Relaxed structures: Ga7P2As4Sb

In Ga7P2As4Sb, one Ga atom in 21 (site 3 of 7) was replaced by Si or Pb. All runs used one cell of 42 atoms, in which the atoms and the lattice relaxed.

Ga7P2As4Sb (started in R3m), relaxed in r2SCAN+rVV10:
{"group": "Cm", "cell": {"a": 6.921, "b": 3.996, "c": 22.988, "beta": 95.76}, "sites": [["As", "2a", 0.0322, 0, 0.0966], ["As", "2a", 0.1805, 0, 0.5416], ["As", "2a", 0.3947, 0.5, 0.684], ["As", "2a", 0.4664, 0, 0.3991], ["Ga", "2a", 0.0732, 0.5, 0.7197], ["Ga", "2a", 0.1449, 0, 0.4347], ["Ga", "2a", 0.2107, 0.5, 0.1323], ["Ga", "2a", 0.2849, 0, 0.8546], ["Ga", "2a", 0.3591, 0.5, 0.5772], ["Ga", "2a", 0.431, 0, 0.293], ["Ga", "2a", 0.4965, 0.5, 0.9895], ["P", "2a", 0.1076, 0.5, 0.8227], ["P", "2a", 0.3192, 0, 0.9579], ["Sb", "2a", 0.249, 0.5, 0.2471]]}

Si substituting for Ga (site 3 of 7) in Ga7P2As4Sb (R3m), 1 in 21, relaxed in r2SCAN:
42
Lattice="-6.0284 3.4759 -0.0056 6.0324 3.4828 0.0112 -2.0428 -1.1794 -22.9461" pbc="T T T"
Ga -4.041 2.306 -22.671
Ga -0.022 2.306 -22.663
Ga -2.028 5.784 -22.665
P -0.025 -0.014 -21.968
P -2.033 3.464 -21.968
P 1.987 3.466 -21.965
Ga -0.022 -0.013 -19.59
Ga -2.03 3.465 -19.59
Ga 1.99 3.468 -19.586
P -2.033 1.145 -18.879
P 1.988 1.147 -18.875
P -0.021 4.626 -18.875
Ga -2.037 1.143 -16.516
Ga 1.984 1.146 -16.513
Ga -0.024 4.624 -16.513
As -4.049 2.302 -15.704
As -0.027 2.303 -15.699
As -2.036 5.779 -15.698
Ga -4.046 2.306 -13.256
Ga -0.018 2.308 -13.251
Ga -2.03 5.78 -13.25
As -0.032 -0.01 -12.435
As -2.033 3.456 -12.435
As 1.994 3.47 -12.432
Ga -6.048 3.458 -10
Ga -2.034 3.471 -9.995
Ga 1.978 3.461 -9.992
As 1.983 1.145 -9.193
As -0.025 4.623 -9.193
As -2.039 1.142 -9.144
Ga 2.003 1.158 -6.77
Ga -0.004 4.634 -6.77
Si -2.014 1.156 -6.732
Sb -4.006 2.3 -5.674
Sb -0.027 2.303 -5.663
Sb 4.013 2.341 -5.663
Ga -3.995 2.314 -2.989
Ga -0.002 2.317 -2.978
Ga 4.03 2.344 -2.978
As -6.014 3.476 -2.215
As -2.001 3.491 -2.209
As 2.013 3.481 -2.201

Si substituting for Ga (site 3 of 7) in Ga7P2As4Sb (R3m), 1 in 21, relaxed in PBEsol (doubtful: it relaxed to a cell whose proportions differ from the given one's by over 8%):
42
Lattice="-6.0158 3.4686 -0.0038 6.0198 3.4755 0.0076 -2.0284 -1.1711 -22.8874" pbc="T T T"
Ga -4.029 2.303 -22.606
Ga -0.019 2.303 -22.601
Ga -2.02 5.774 -22.602
P -0.021 -0.012 -21.912
P -2.025 3.458 -21.912
P 1.986 3.461 -21.914
Ga -0.016 -0.009 -19.541
Ga -2.02 3.461 -19.541
Ga 1.992 3.464 -19.54
P -2.022 1.146 -18.838
P 1.99 1.149 -18.837
P -0.014 4.62 -18.837
Ga -2.025 1.145 -16.48
Ga 1.988 1.148 -16.48
Ga -0.016 4.618 -16.48
As -4.033 2.302 -15.67
As -0.018 2.304 -15.666
As -2.023 5.771 -15.666
Ga -4.026 2.309 -13.225
Ga -0.005 2.311 -13.222
Ga -2.013 5.774 -13.222
As -0.02 -0.002 -12.408
As -2.016 3.454 -12.408
As 2.004 3.471 -12.404
Ga -6.026 3.458 -9.973
Ga -2.019 3.468 -9.97
Ga 1.987 3.461 -9.965
As -4.026 4.617 -9.178
As -0.015 4.62 -9.174
As -2.022 1.146 -9.112
Ga 2.005 1.157 -6.756
Ga 0 4.628 -6.756
Si -2.007 1.155 -6.706
Sb -3.997 2.3 -5.649
Sb -0.019 2.303 -5.644
Sb 4.009 2.335 -5.641
Ga -3.992 2.304 -2.975
Ga -0.012 2.307 -2.969
Ga 4.016 2.337 -2.968
As -6.005 3.464 -2.202
As -2.002 3.483 -2.198
As 2 3.469 -2.193

Si substituting for Ga (site 3 of 7) in Ga7P2As4Sb (R3m), 1 in 21, relaxed in r2SCAN+rVV10:
42
Lattice="-6.0003 3.4563 -0.0069 6.0071 3.4682 0.0138 -2.0417 -1.1788 -22.8839" pbc="T T T"
Ga -4.026 2.29 -22.606
Ga -0.023 2.293 -22.597
Ga -2.021 5.753 -22.599
P -0.03 -0.017 -21.909
P -2.027 3.443 -21.909
P 1.976 3.447 -21.904
Ga -0.027 -0.015 -19.54
Ga -2.024 3.445 -19.54
Ga 1.979 3.449 -19.534
P -2.029 1.136 -18.829
P 1.973 1.139 -18.824
P -0.024 4.6 -18.824
Ga -2.033 1.133 -16.473
Ga 1.97 1.137 -16.469
Ga -0.028 4.598 -16.469
As -4.037 2.285 -15.661
As -0.033 2.288 -15.655
As -2.031 5.746 -15.654
Ga -4.035 2.289 -13.222
Ga -0.025 2.292 -13.216
Ga -2.026 5.746 -13.215
As -0.04 -0.015 -12.402
As -2.031 3.433 -12.402
As 1.977 3.449 -12.399
Ga -6.026 3.435 -9.977
Ga -2.029 3.448 -9.97
Ga 1.965 3.442 -9.968
As 1.968 1.136 -9.165
As -0.03 4.596 -9.165
As -2.037 1.131 -9.121
Ga 1.99 1.151 -6.751
Ga -0.006 4.609 -6.751
Si -2.007 1.148 -6.715
Sb -3.993 2.285 -5.654
Sb -0.029 2.29 -5.64
Sb 3.991 2.328 -5.64
Ga -3.972 2.304 -2.984
Ga 0.006 2.31 -2.971
Ga 4.019 2.337 -2.97
As -5.982 3.458 -2.204
As -1.987 3.475 -2.197
As 2.012 3.468 -2.185

Pb substituting for Ga (site 3 of 7) in Ga7P2As4Sb (R3m), 1 in 21, spin-polarized, relaxed in r2SCAN:
42
Lattice="-6.0429 3.4864 -0.003 6.0451 3.4901 0.0061 -2.0326 -1.1735 -23.2277" pbc="T T T"
Ga -4.04 2.309 -22.903
Ga -0.003 2.323 -22.898
Ga 4.011 2.324 -22.897
P -6.055 3.478 -22.208
P -2.027 3.481 -22.205
P 2.002 3.481 -22.182
Ga -6.053 3.479 -19.832
Ga -2.025 3.483 -19.829
Ga 2.003 3.482 -19.813
P -2.024 1.156 -19.116
P -4.04 4.641 -19.104
P -0.012 4.645 -19.101
Ga -2.028 1.154 -16.757
Ga -4.043 4.64 -16.739
Ga -0.015 4.643 -16.736
As -4.039 2.31 -15.931
As -0.021 2.313 -15.928
As 4.013 2.325 -15.925
Ga -4.034 2.311 -13.48
Ga -0.023 2.312 -13.478
Ga 4.015 2.329 -13.474
As -6.04 3.467 -12.663
As -2.029 3.5 -12.66
As 1.981 3.469 -12.658
Ga -6.023 3.455 -10.214
Ga -2.03 3.521 -10.211
Ga 1.961 3.458 -10.21
As -2.034 1.151 -9.598
As 1.997 1.154 -9.302
As -0.016 4.64 -9.302
Pb -2.014 1.162 -6.861
Ga 2.01 1.162 -6.83
Ga -0.002 4.647 -6.83
Sb -4.19 2.412 -5.608
Sb 0.155 2.415 -5.598
Sb -2.018 5.629 -5.605
Ga -4.034 2.335 -2.951
Ga 0.023 2.338 -2.942
Ga -2.006 5.803 -2.948
As -0.004 0.01 -2.152
As -2.007 3.479 -2.152
As 2.034 3.5 -2.147

Pb substituting for Ga (site 3 of 7) in Ga7P2As4Sb (R3m), 1 in 21, spin-polarized, relaxed in PBEsol (doubtful: it relaxed to a cell whose proportions differ from the given one's by over 8%):
42
Lattice="-6.0345 3.4811 -0.0031 6.0371 3.4855 0.0061 -2.0301 -1.1721 -23.1413" pbc="T T T"
Ga -4.037 2.304 -22.812
Ga -0.006 2.318 -22.809
Ga 4.003 2.32 -22.806
P -6.049 3.472 -22.128
P -2.026 3.474 -22.125
P 1.997 3.474 -22.102
Ga -6.045 3.474 -19.756
Ga -2.022 3.478 -19.753
Ga 2 3.476 -19.736
P -2.022 1.155 -19.05
P -4.034 4.634 -19.038
P -0.012 4.638 -19.035
Ga -2.025 1.153 -16.694
Ga -4.037 4.633 -16.677
Ga -0.015 4.637 -16.674
As -4.034 2.307 -15.873
As -0.021 2.31 -15.87
As 4.007 2.321 -15.867
Ga -4.026 2.309 -13.425
Ga -0.019 2.31 -13.422
Ga 4.013 2.327 -13.419
As -6.032 3.465 -12.615
As -2.023 3.493 -12.612
As 1.985 3.468 -12.61
Ga -6.014 3.453 -10.171
Ga -2.025 3.514 -10.168
Ga 1.964 3.456 -10.166
As -2.028 1.151 -9.533
As 1.997 1.153 -9.28
As -0.014 4.635 -9.28
Pb -2.015 1.159 -6.813
Ga 2.009 1.16 -6.826
Ga -0.001 4.642 -6.826
Sb -4.197 2.417 -5.587
Sb 0.166 2.417 -5.582
Sb -2.014 5.606 -5.584
Ga -4.027 2.329 -2.94
Ga 0.017 2.331 -2.934
Ga -2.004 5.797 -2.937
As -0.003 0.008 -2.146
As -2.006 3.476 -2.146
As 2.026 3.492 -2.142

Pb substituting for Ga (site 3 of 7) in Ga7P2As4Sb (R3m), 1 in 21, spin-polarized, relaxed in r2SCAN+rVV10:
42
Lattice="-6.0202 3.473 -0.0032 6.0225 3.4771 0.0064 -2.026 -1.1697 -23.1395" pbc="T T T"
Ga -4.027 2.299 -22.817
Ga -0.005 2.313 -22.812
Ga 3.994 2.315 -22.81
P -6.034 3.464 -22.126
P -2.021 3.467 -22.123
P 1.992 3.467 -22.098
Ga -6.031 3.465 -19.757
Ga -2.018 3.469 -19.754
Ga 1.995 3.468 -19.736
P -2.017 1.151 -19.046
P -4.026 4.623 -19.032
P -0.013 4.627 -19.029
Ga -2.021 1.149 -16.693
Ga -4.028 4.621 -16.674
Ga -0.016 4.625 -16.671
As -4.024 2.301 -15.869
As -0.022 2.304 -15.866
As 3.997 2.316 -15.863
Ga -4.018 2.301 -13.427
Ga -0.023 2.303 -13.424
Ga 4.001 2.322 -13.421
As -6.016 3.453 -12.614
As -2.021 3.488 -12.61
As 1.974 3.456 -12.608
Ga -5.997 3.441 -10.174
Ga 1.953 3.444 -10.169
Ga -2.022 3.51 -10.171
As -2.025 1.147 -9.565
As 1.99 1.15 -9.265
As -0.015 4.623 -9.265
Pb -2.008 1.157 -6.838
Ga 2.002 1.157 -6.806
Ga -0.003 4.63 -6.806
Sb -4.175 2.402 -5.584
Sb 0.153 2.404 -5.576
Sb -2.011 5.608 -5.581
Ga -4.017 2.326 -2.941
Ga 0.021 2.329 -2.933
Ga -1.998 5.782 -2.937
As -0.004 0.01 -2.146
As -1.999 3.466 -2.146
As 2.026 3.486 -2.14
